Computed properties of CaHf2Pt2 (I4/mmm)

CaHf2Pt2 was built from CaZr2Pt2 (I4/mmm) by replacing Zr by Hf.

r2SCAN: meta-GGA DFT (our DFT code), gave the structure
HSE06: hybrid DFT (our DFT code), relaxed for itself
PBEsol: plane-wave DFT (our DFT code), relaxed for itself
PET-OMat-S: machine-learned potential, relaxed for itself

Computing times, on virtual CPUs of a shared AMD EPYC server
Method | k-points | One run
r2SCAN (our DFT code) | 8×8×8 | 43 s on 1 CPU
r2SCAN (VASP) | 8×8×8 | not given
PBEsol (our DFT code) | 8×8×8 | 29 s on 1 CPU
r2SCAN+SOC (our DFT code) | 8×8×8 | 78 s on 1 CPU
MS-B86bl (VASP) | 8×8×8 | not given
HSE06 (our DFT code) | 7×7×7 | 35 s on 6 CPUs
HSEsol (our DFT code) | 7×7×7 | 33 s on 6 CPUs
PET-OMat-S | n/a | under 1 s on 1 CPU
One run is the wall time to compute the 5-atom cell from scratch, at fixed geometry with those k-points, plus any analysis of its bands, orbitals and charges, which differs between methods.

HSE06 tends to make a metal's bands too wide and its moments too large, so a GGA is often nearer to measurement. The density of states is a broadened average over interpolated bands, and can be 20% or more from the value at the Fermi level itself.

The crystal is tetragonal (I4/mmm). Its primitive cell in fractional coordinates:
a, b, c = 4.582, 4.582, 6.283 Å; α, β, γ = 111.39°, 111.39°, 90°
Ca 0 0 0
Hf 0.75 0.25 0.5
Hf 0.25 0.75 0.5
Pt 0.6222 0.6222 0.2444
Pt 0.3778 0.3778 0.7556

Property | r2SCAN | HSE06 | PBEsol | PET-OMat-S
Formation energy (eV/atom) | −0.947 | −0.949 | −0.833 | −0.881
Volume per atom (Å³) | 22.61 | 22.72 | 22.19 | 22.95
Bulk modulus (GPa) | n/a | 117 | 121 | 107
Density of states at E_F (states/eV per atom) | 0.48 | 0.33 | 0.53 | n/a
Shear modulus (GPa) | n/a | 43 | 41 | 35
Debye temperature from elasticity (K) | n/a | 227 | 221 | 206
Highest phonon at Γ (cm⁻¹) | 188 | 188 | 189 | 180

It has no band gap in r2SCAN. It has none in HSE06 or HSEsol either.

At 0 K, r2SCAN finds no imaginary vibration at the zone centre.